Relaxed structures: HfZrO4

Films of HfZrO4 with (100) faces were cut to different thicknesses. Each has the bulk's composition, and bare surfaces. Indices refer to the conventional cell of the ordered crystal (P21). The in-plane lattice was held at the bulk's, and all atoms relaxed.

HfZrO4 (P21), relaxed in PBE (Quantum ESPRESSO):
{"group": "P2_1", "cell": {"a": 5.168, "b": 5.222, "c": 5.357, "beta": 99.6}, "sites": [["Hf", "2a", 0.275, 0.4563, 0.4589], ["O", "2a", 0.0644, 0.1741, 0.5975], ["O", "2a", 0.0688, 0.3307, 0.0999], ["O", "2a", 0.4498, 0.7412, 0.7241], ["O", "2a", 0.4504, 0.7553, 0.2284], ["Zr", "2a", 0.2764, 0.0424, 0.9596]]}

The (100) surface of HfZrO4 (P21), 5.1 Å film, relaxed in PBE (Quantum ESPRESSO):
12
Lattice="5.2218 0 0 0 5.3574 0 0 0 17.4399" pbc="T T F"
O 4.185 2.039 6.602
O 3.613 4.702 6.603
Zr 4.812 0.467 7.628
Hf 3.021 3.149 7.694
O 1.371 1.902 8.278
O 1.275 4.552 8.278
O 3.885 1.673 9.162
O 3.981 4.323 9.162
Hf 0.41 3.075 9.746
Zr 2.201 0.401 9.812
O 1.002 1.522 10.837
O 1.574 4.186 10.838

The (100) surface of HfZrO4 (P21), 10.2 Å film, relaxed in PBE (Quantum ESPRESSO):
24
Lattice="5.2218 0 0 0 5.3574 0 0 0 22.5318" pbc="T T F"
O 4.193 2.054 6.578
O 3.582 4.72 6.584
Zr 4.835 0.47 7.589
Hf 2.988 3.152 7.674
O 1.371 1.885 8.396
O 1.271 4.534 8.394
O 3.895 1.681 9.079
O 3.97 4.34 9.081
Zr 2.335 0.408 9.848
Hf 0.285 3.08 9.86
O 0.874 1.339 10.901
O 1.732 4.006 10.915
O 3.485 0.396 11.631
O 4.343 3.086 11.617
Zr 4.946 1.327 12.684
Hf 2.896 4.012 12.672
O 1.284 0.054 13.452
O 1.359 2.753 13.451
O 3.882 2.558 14.138
O 3.982 5.207 14.135
Zr 2.224 1.264 14.942
Hf 0.377 3.941 14.858
O 0.971 2.372 15.947
O 1.582 5.038 15.954

The (100) surface of HfZrO4 (P21), 15.3 Å film, relaxed in PBE (Quantum ESPRESSO):
36
Lattice="5.2218 0 0 0 5.3574 0 0 0 27.6238" pbc="T T F"
O 4.194 2.056 6.575
O 3.577 4.723 6.582
Zr 4.836 0.471 7.585
Hf 2.984 3.151 7.67
O 1.373 1.882 8.399
O 1.266 4.531 8.397
O 3.899 1.682 9.075
O 3.963 4.341 9.076
Zr 2.345 0.408 9.849
Hf 0.273 3.083 9.862
O 0.886 1.345 10.908
O 1.715 4.012 10.925
O 3.479 0.402 11.625
O 4.34 3.09 11.607
Zr 4.984 1.325 12.675
Hf 2.859 4.008 12.669
O 1.358 2.739 13.55
O 1.277 0.037 13.552
O 3.888 2.565 14.072
O 3.969 5.22 14.074
Zr 2.373 1.277 14.948
Hf 0.249 3.951 14.955
O 0.868 2.2 15.999
O 1.729 4.869 16.017
O 3.497 1.257 16.716
O 4.326 3.947 16.699
Zr 4.956 2.194 17.775
Hf 2.884 4.876 17.762
O 1.288 0.92 18.549
O 1.352 3.619 18.547
O 3.984 0.72 19.225
O 3.877 3.428 19.226
Zr 2.225 2.132 20.039
Hf 0.373 4.808 19.954
O 1.583 0.546 21.049
O 0.966 3.237 21.042
